Relaxed structures: Sc3In2AlN6

One point defect at a time was put into Sc3In2AlN6: N vacancy (next to 2 In and 4 Sc); In vacancy. The perfect cell has 24 atoms. Its lattice was held, and the atoms relaxed.

Sc3In2AlN6 (P2/m), relaxed in PBEsol:
{"group": "P2/m", "cell": {"a": 5.496, "b": 3.147, "c": 7.755, "beta": 90.4}, "sites": [["Al", "1a", 0, 0, 0], ["In", "2m", 0.3319, 0, 0.3273], ["N", "1c", 0, 0, 0.5], ["N", "1h", 0.5, 0.5, 0.5], ["N", "2m", 0.318, 0, 0.842], ["N", "2n", 0.15, 0.5, 0.1483], ["Sc", "1e", 0.5, 0.5, 0], ["Sc", "2n", 0.1635, 0.5, 0.6711]]}

A neutral N vacancy (next to 2 In and 4 Sc) in Sc3In2AlN6 (P2/m), 24-atom cell, relaxed in r2SCAN:
{"group": "C2/m", "cell": {"a": 11.03, "b": 6.321, "c": 9.515, "beta": 125.11}, "sites": [["Al", "4i", 0.2444, 0, 0.995], ["In", "4i", 0.2298, 0, 0.6596], ["In", "4i", 0.2486, 0, 0.327], ["N", "2d", 0, 0.5, 0.5], ["N", "4f", 0.25, 0.25, 0.5], ["N", "4i", 0.0043, 0.5, 0.8381], ["N", "4i", 0.0107, 0, 0.8384], ["N", "8j", 0.2499, 0.2457, 0.1459], ["Sc", "4g", 0, 0.2523, 0], ["Sc", "8j", 0.0013, 0.2604, 0.6784]]}

A neutral N vacancy (next to 2 In and 4 Sc) in Sc3In2AlN6 (P2/m), 24-atom cell, relaxed in PBEsol:
{"group": "C2/m", "cell": {"a": 10.992, "b": 6.294, "c": 9.474, "beta": 125.06}, "sites": [["Al", "4i", 0.2456, 0, 0.9952], ["In", "4i", 0.2295, 0, 0.6598], ["In", "4i", 0.2483, 0, 0.3262], ["N", "2d", 0, 0.5, 0.5], ["N", "4f", 0.25, 0.25, 0.5], ["N", "4i", 0.0053, 0.5, 0.8389], ["N", "4i", 0.0109, 0, 0.8391], ["N", "8j", 0.2495, 0.2529, 0.8535], ["Sc", "4g", 0, 0.2518, 0], ["Sc", "8j", 0.0008, 0.261, 0.6784]]}

A neutral In vacancy in Sc3In2AlN6 (P2/m), 24-atom cell, spin-polarized, relaxed in r2SCAN:
23
Lattice="0 -6.3205 0 5.5149 -3.1603 -0.0151 -0.0214 3.1603 7.784" pbc="T T T"
N 0.817 -4.749 1.166
N 3.759 -3.16 1.198
N 0.817 -1.571 1.166
N 3.706 -6.321 1.274
In 1.808 -3.16 2.461
Sc 4.578 -7.883 2.578
In 1.84 -6.321 2.582
Sc 4.578 -4.758 2.578
N 2.704 -4.655 3.834
N 2.704 -1.665 3.834
N 0.026 -3.16 3.855
N 5.502 -3.16 3.891
In 3.682 -3.16 5.242
Sc 0.878 -1.573 5.25
Sc 0.878 1.573 5.25
N 1.754 -3.16 6.537
N 1.687 0 6.597
N 4.733 -4.674 6.708
N 4.733 -1.647 6.708
Sc 2.781 -4.767 7.703
Sc 2.781 -1.553 7.703
Al 5.439 0 7.693
Al 0.024 0 7.759

A neutral In vacancy in Sc3In2AlN6 (P2/m), 24-atom cell, spin-polarized, relaxed in PBEsol (doubtful):
23
Lattice="0 -6.2944 0 5.496 -3.1472 -0.0192 -0.0271 3.1472 7.7548" pbc="T T T"
N 0.817 -4.723 1.152
N 3.768 -3.147 1.173
N 0.817 -1.571 1.152
N 3.694 -6.294 1.259
In 1.783 -3.147 2.481
Sc 4.546 -7.845 2.588
In 1.841 -6.294 2.577
Sc 4.546 -4.743 2.588
N 5.478 -6.294 3.831
N 2.699 -4.627 3.814
N 2.699 -1.667 3.814
N -0.004 0 3.884
In 3.668 -3.147 5.224
Sc 0.869 -1.572 5.217
Sc 0.869 1.572 5.217
N 1.727 -3.147 6.518
N 1.698 0 6.553
N 4.712 -4.642 6.673
N 4.712 -1.652 6.673
Sc 2.774 -4.75 7.673
Sc 2.774 -1.545 7.673
Al 0.021 0 7.734
Al 5.408 0 7.662
